Relaxed structures: ScInN2

One point defect at a time was put into ScInN2: Sc-on-In antisite (site 1 of 2); In vacancy (site 2 of 2); Sc-on-In antisite (site 2 of 2). The perfect cell has 24 atoms. Its lattice was held, and the atoms relaxed.

A neutral Sc-on-In antisite (site 1 of 2) in ScInN2 (P2/m), 24-atom cell, relaxed in r2SCAN (VASP):
24
Lattice="-5.5882 -3.2567 -0.0314 5.5882 -3.2567 0.0314 0.0444 3.2567 7.9713" pbc="T T T"
Sc -0.006 -4.885 0.002
N -0.87 -3.265 1.302
N -0.87 0.009 1.302
N 1.81 -4.885 1.353
N 1.818 -1.628 1.368
In -1.836 -1.628 2.64
Sc 0.961 -3.253 2.666
In 3.764 -1.628 2.705
Sc 0.961 -0.004 2.666
N -2.781 -3.235 3.994
N -5.499 -1.628 3.991
N 0.028 -1.628 3.976
N -2.781 -0.022 3.994
Sc -0.903 -3.254 5.31
Sc -3.702 -1.628 5.28
In 1.866 -1.628 5.338
Sc -0.903 -0.003 5.31
N -1.783 -1.628 6.562
N -4.686 -0.037 6.623
N -1.788 1.628 6.608
N 0.902 0.037 6.654
In -2.758 -0.01 7.945
In 2.83 0.01 7.976
Sc 0.036 1.628 7.965

A neutral Sc-on-In antisite (site 1 of 2) in ScInN2 (P2/m), 24-atom cell, relaxed in PBEsol (VASP):
24
Lattice="-5.554 -3.2412 -0.0382 5.554 -3.2412 0.0382 0.0541 3.2412 7.9333" pbc="T T T"
Sc -0.007 -4.862 0.003
N 1.791 -4.862 1.349
N -0.855 -3.251 1.293
N -0.855 0.01 1.293
N 1.801 -1.621 1.367
In -1.82 -1.621 2.622
Sc 0.96 -3.237 2.655
In 3.749 -1.621 2.704
Sc 0.96 -0.004 2.655
N -2.761 -3.216 3.976
N -5.449 -1.621 3.97
N 0.033 -1.621 3.955
N -2.761 -0.025 3.976
Sc -3.673 -1.621 5.246
Sc -0.89 -3.237 5.284
In 1.855 -1.621 5.319
Sc -0.89 -0.004 5.284
N -1.755 -1.621 6.518
N -4.659 -0.043 6.586
N 0.895 0.043 6.625
N -1.763 1.621 6.571
In -2.732 -0.013 7.901
In 2.822 0.013 7.94
Sc 0.045 1.621 7.925

A neutral In vacancy (site 2 of 2) in ScInN2 (P2/m), 24-atom cell, relaxed in r2SCAN (VASP):
{"group": "C2/m", "cell": {"a": 11.177, "b": 6.513, "c": 9.684, "beta": 124.6}, "sites": [["In", "2a", 0, 0, 0], ["In", "8j", 0.2427, 0.2567, 0.3214], ["N", "4h", 0, 0.252, 0.5], ["N", "4i", 0.2333, 0, 0.8305], ["N", "4i", 0.2463, 0.5, 0.4965], ["N", "4i", 0.2499, 0, 0.1621], ["N", "8j", 0.0049, 0.2414, 0.8205], ["Sc", "4e", 0.25, 0.25, 0], ["Sc", "4i", 0.0014, 0.5, 0.3292], ["Sc", "4i", 0.0049, 0, 0.3392]]}

A neutral Sc-on-In antisite (site 2 of 2) in ScInN2 (P2/m), 24-atom cell, relaxed in r2SCAN (VASP):
{"group": "C2/m", "cell": {"a": 11.177, "b": 6.513, "c": 9.684, "beta": 124.6}, "sites": [["In", "2a", 0, 0, 0], ["In", "8j", 0.2497, 0.2512, 0.3313], ["N", "4h", 0, 0.2481, 0.5], ["N", "4i", 0.2478, 0.5, 0.8357], ["N", "4i", 0.249, 0.5, 0.1585], ["N", "4i", 0.2491, 0, 0.4987], ["N", "8j", 0.005, 0.256, 0.8327], ["Sc", "2b", 0, 0.5, 0], ["Sc", "4e", 0.25, 0.25, 0], ["Sc", "4i", 0.0003, 0.5, 0.3336], ["Sc", "4i", 0.0007, 0, 0.3338]]}
